Crystal record: SnTaVS6 (P-31c)

This crystal was derived from SnTaVS6 (P312; itself made from SnS2 by substitution) by rearranging the V and Ta atoms into a pattern of space group P-31c.

The geometry is from rev-vdW-DF2 (VASP, 500 eV cutoff) under symmetry constraints. Single-point runs followed with the hybrid HSE06+D3(BJ) (VASP).

Computing times, on virtual CPUs of a shared Intel Xeon server
Method | k-points | One run
rev-vdW-DF2 (VASP) | 6×6×3 | not given
TM (VASP) | 6×6×3 | not given
HSE06+D3(BJ) (VASP) | 4×4×2 | not given
PBEsol+DMFT (w2dynamics) | 6×6×4 | 8.8 min on 8 CPUs
One run is the wall time to compute the 18-atom cell from scratch, at fixed geometry with those k-points, plus any analysis of its bands, orbitals and charges, which differs between methods. DMFT's k-points and times are for primitive cells, which can have fewer atoms, and one run covers its bands and all the iterations of its loop.

The formation energy's elemental references include the S8 molecule. The density of states is a broadened average over interpolated bands, and can be 20% or more from the value at the Fermi level itself. Bulk SnTaVS6 (P-31c order) was computed with parallel spins. At its relaxed geometry under rev-vdW-DF2, one antiparallel start ends within 15 meV per magnetic atom, so the true order is left open. The k-mesh alone can make changes of about 3% in the density of states, so its trend here is hardly resolved.

data_SnTaVS6
_symmetry_space_group_name_H-M 'P-31c'
_symmetry_Int_Tables_number 163
_cell_length_a 6.149
_cell_length_b 6.149
_cell_length_c 11.239
_cell_angle_alpha 90
_cell_angle_beta 90
_cell_angle_gamma 120
loop_
_atom_site_label
_atom_site_fract_x
_atom_site_fract_y
_atom_site_fract_z
S1 0.3604 0.0075 0.3764
V1 0.6667 0.3333 0.25
Ta1 0.3333 0.6667 0.25
Sn1 0 0 0.25

Property | Method and value
Formation energy (eV/atom) | rev-vdW-DF2 gives −0.827
Spin moment per atom (μB) | rev-vdW-DF2 gives 0.11, HSE06+D3(BJ) gives 0.22
Volume per atom (Å³) | rev-vdW-DF2 gives 20.44
Density of states within 0.4 eV of E_F (states/eV per atom) | rev-vdW-DF2 gives 0.48

It has no band gap in rev-vdW-DF2, and the states at the Fermi level are mainly V d. Dynamical mean-field theory (PBEsol+DMFT in w2dynamics; U = 4.9 eV and J = 0.64 eV on V d; a static U of 3 eV on S p) describes the paramagnet at 600 K. Such results depend on U and J, and some true Mott insulators stay metals. The paramagnet is a bad metal with frozen moments, and no quasiparticles at the Fermi level. It has unscreened d moments of up to 1.3 μB.